Relaxed structures: TaVPd6

In TaVPd6, one V atom in 4 was replaced by Ti or Mo. All runs used one cell of 32 atoms, in which the atoms and the lattice relaxed.

TaVPd6 (P4/mmm), spin-polarized, relaxed in PBEsol:
{"group": "P4/mmm", "cell": {"a": 5.496, "c": 3.877}, "sites": [["Pd", "2f", 0, 0.5, 0], ["Pd", "4k", 0.2494, 0.2494, 0.5], ["Ta", "1a", 0, 0, 0], ["V", "1c", 0.5, 0.5, 0]]}

Ti substituting for V in TaVPd6 (P4/mmm), 1 in 4, spin-polarized, relaxed in PBEsol:
{"group": "I4/mmm", "cell": {"a": 7.78, "c": 15.523}, "sites": [["Pd", "8f", 0.25, 0.25, 0.25], ["Pd", "8h", 0.2494, 0.2494, 0], ["Pd", "16n", 0, 0.2496, 0.1245], ["Pd", "16n", 0, 0.252, 0.3748], ["Ta", "4c", 0, 0.5, 0], ["Ta", "4d", 0, 0.5, 0.25], ["Ti", "2a", 0, 0, 0], ["V", "2b", 0, 0, 0.5], ["V", "4e", 0, 0, 0.2508]]}

Mo substituting for V in TaVPd6 (P4/mmm), 1 in 4, spin-polarized, relaxed in PBEsol:
{"group": "I4/mmm", "cell": {"a": 7.789, "c": 15.521}, "sites": [["Mo", "2a", 0, 0, 0], ["Pd", "8f", 0.25, 0.25, 0.25], ["Pd", "8h", 0.2498, 0.2498, 0.5], ["Pd", "16n", 0, 0.2508, 0.3751], ["Pd", "16n", 0, 0.2513, 0.1253], ["Ta", "4c", 0, 0.5, 0], ["Ta", "4d", 0, 0.5, 0.25], ["V", "2b", 0, 0, 0.5], ["V", "4e", 0, 0, 0.2503]]}
